Relaxed structures: MnNiP

Films of MnNiP with (010) faces were cut to different thicknesses. Each has the bulk's composition, and bare surfaces. Indices refer to the conventional cell of the ordered crystal (Pnma). The in-plane lattice was held at the bulk's, and all atoms relaxed.

MnNiP (Pnma), spin-polarized, relaxed in LDA (VASP):
{"group": "Pnma", "cell": {"a": 5.553, "b": 3.441, "c": 6.608}, "sites": [["Mn", "4c", 0.0318, 0.25, 0.166], ["Ni", "4c", 0.1399, 0.25, 0.5639], ["P", "4c", 0.2491, 0.25, 0.876]]}

The (010) surface of MnNiP (Pnma), 3.4 Å film, spin-polarized, relaxed in LDA (VASP):
12
Lattice="6.6083 0 0 0 5.5524 0 0 0 14.7203" pbc="T T F"
P 2.572 1.36 6.371
P 0.732 4.136 6.371
Ni 0.383 1.985 6.491
Ni 2.922 4.762 6.491
Mn 4.463 2.579 6.781
Mn 5.449 5.355 6.781
Mn 1.159 0.198 7.939
Mn 2.145 2.974 7.939
Ni 3.687 0.791 8.23
Ni 6.226 3.567 8.23
P 5.876 1.416 8.349
P 4.037 4.192 8.349

The (010) surface of MnNiP (Pnma), 5.2 Å film, spin-polarized, relaxed in LDA (VASP):
18
Lattice="6.6083 0 0 0 5.5524 0 0 0 16.4407" pbc="T T F"
P 2.568 1.41 6.377
P 0.736 4.186 6.377
Ni 0.478 2.004 6.538
Ni 2.826 4.78 6.538
Mn 4.474 2.574 6.712
Mn 5.439 5.35 6.712
Mn 1.113 0.117 8.22
Ni 3.627 0.799 8.22
P 5.807 1.429 8.22
Mn 2.191 2.893 8.22
Ni 6.285 3.575 8.22
P 4.105 4.206 8.22
Mn 4.474 2.574 9.729
Mn 5.439 5.35 9.729
Ni 0.478 2.004 9.902
Ni 2.826 4.78 9.902
P 2.568 1.41 10.064
P 0.736 4.186 10.064

The (010) surface of MnNiP (Pnma), 6.9 Å film, spin-polarized, relaxed in LDA (VASP):
24
Lattice="6.6083 0 0 0 5.5524 0 0 0 18.161" pbc="T T F"
P 2.563 1.408 6.425
P 0.742 4.184 6.425
Ni 0.472 2.023 6.528
Ni 2.832 4.8 6.528
Mn 4.462 2.574 6.7
Mn 5.45 5.35 6.7
Mn 1.119 0.157 8.207
P 5.787 1.42 8.179
Mn 2.185 2.933 8.207
P 4.125 4.196 8.179
Ni 3.677 0.814 8.264
Ni 6.236 3.59 8.264
Ni 0.372 1.962 9.897
Ni 2.932 4.738 9.897
P 2.483 1.357 9.982
Mn 4.423 2.619 9.954
P 0.821 4.133 9.982
Mn 5.489 5.395 9.954
Mn 1.158 0.202 11.461
Mn 2.146 2.978 11.461
Ni 3.776 0.753 11.633
Ni 6.136 3.529 11.633
P 5.867 1.368 11.736
P 4.046 4.145 11.736
